Relaxed structures: Mo4S5Se3

One point defect at a time was put into Mo4S5Se3: S vacancy (site 5 of 5); Se-on-S antisite (site 5 of 5). The perfect cell has 36 atoms. Its lattice was held, and the atoms relaxed.

A neutral S vacancy (site 5 of 5) in Mo4S5Se3 (P3m1), 36-atom cell, relaxed in PBE+D3(BJ) (VASP):
{"group": "P31m", "cell": {"a": 5.533, "c": 24.632}, "sites": [["Mo", "1a", 0, 0, 0.3749], ["Mo", "1a", 0, 0, 0.8795], ["Mo", "2b", "1/3", "2/3", 0.375], ["Mo", "2b", "1/3", "2/3", 0.8793], ["Mo", "3c", 0, 0.664, 0.6259], ["Mo", "3c", 0, 0.6667, 0.1224], ["S", "1a", 0, 0, 0.0595], ["S", "1a", 0, 0, 0.1853], ["S", "1a", 0, 0, 0.686], ["S", "2b", "1/3", "2/3", 0.0595], ["S", "2b", "1/3", "2/3", 0.1853], ["S", "2b", "1/3", "2/3", 0.563], ["S", "2b", "1/3", "2/3", 0.6892], ["S", "3c", 0, 0.6665, 0.9417], ["Se", "3c", 0, 0.6666, 0.3057], ["Se", "3c", 0, 0.6671, 0.4443], ["Se", "3c", 0, 0.6671, 0.8096]]}

A neutral Se-on-S antisite (site 5 of 5) in Mo4S5Se3 (P3m1), 36-atom cell, relaxed in PBE+D3(BJ) (VASP):
{"group": "P31m", "cell": {"a": 5.533, "c": 24.632}, "sites": [["Mo", "1a", 0, 0, 0.3734], ["Mo", "1a", 0, 0, 0.8799], ["Mo", "2b", "1/3", "2/3", 0.3732], ["Mo", "2b", "1/3", "2/3", 0.8799], ["Mo", "3c", 0, 0.663, 0.6282], ["Mo", "3c", 0, 0.6667, 0.122], ["S", "1a", 0, 0, 0.059], ["S", "1a", 0, 0, 0.1848], ["S", "1a", 0, 0, 0.69], ["S", "2b", "1/3", "2/3", 0.059], ["S", "2b", "1/3", "2/3", 0.1848], ["S", "2b", "1/3", "2/3", 0.5652], ["S", "2b", "1/3", "2/3", 0.6914], ["S", "3c", 0, 0.6666, 0.9422], ["Se", "1a", 0, 0, 0.5587], ["Se", "3c", 0, 0.6656, 0.4425], ["Se", "3c", 0, 0.6668, 0.8102], ["Se", "3c", 0, 0.667, 0.304]]}
